Computed properties of SrCa2Tl2As4 (C2/m)

SrCa2Tl2As4 was derived from Sr3In2As4 (C2/m) by replacing 66.7% of the Sr by Ca in an ordered pattern, then replacing In by Tl.

Method
The geometry is from r2SCAN (our DFT code, 500 eV cutoff) under symmetry constraints. Values from the hybrid HSE06 (our DFT code), PBEsol (our DFT code) and the machine-learned potential PET-OMat-S follow a separate relaxation.

Computing times, on virtual CPUs of a shared AMD EPYC server
Method | k-points | One run
r2SCAN (our DFT code) | 8×8×8 | 2.4 min on 2 CPUs
PBEsol (our DFT code) | 8×8×8 | 93 s on 2 CPUs
TM (VASP) | 8×8×8 | not given
r2SCAN (our DFT code, second run) | 8×8×8 | 2.2 min on 2 CPUs
HSE06 (our DFT code) | 8×8×8 | 63 s on 16 CPUs
HISS (our DFT code) | 8×8×8 | 57 s on 16 CPUs
PET-OMat-S | n/a | under 1 s on 1 CPU
One run is the wall time to compute the 9-atom cell from scratch, at fixed geometry with those k-points, plus any analysis of its bands, orbitals and charges, which differs between methods.

Spin-orbit coupling is left out of the properties listed below, though the crystal holds Tl. The density of states is a broadened average over interpolated bands, and can be 20% or more from the value at the Fermi level itself.

Structure
The crystal is monoclinic (C2/m). Its primitive cell in POSCAR format:
SrCa2Tl2As4
1.0
0 -4.3344 0
-7.2443 2.1672 0.253
0.1741 2.1672 -8.6215
As Sr Ca Tl
4 1 2 2
Direct
0.9174 0.1789 0.6558
0.0826 0.8211 0.3442
0.7047 0.2977 0.1117
0.2953 0.7023 0.8883
0 0 0
0.62 0.4386 0.8014
0.38 0.5614 0.1986
0.7107 0.0752 0.3462
0.2893 0.9248 0.6538

Properties
Property | r2SCAN | HSE06 | PBEsol | PET-OMat-S
Band gap (eV) | 0.13 | 0.46 | 0.00 | n/a
Formation energy (eV/atom) | −0.786 | −0.722 | −0.621 | −0.612
Volume per atom (Å³) | 30.06 | 30.12 | 29.09 | 30.78
Bulk modulus (GPa) | n/a | n/a | n/a | 32
Density of states at E_F (states/eV per atom) | n/a | n/a | 0.08 | n/a
Highest phonon at Γ (cm⁻¹) | 203 | n/a | 203 | 188

Stability
At 0 K, r2SCAN finds no imaginary vibration at the zone centre.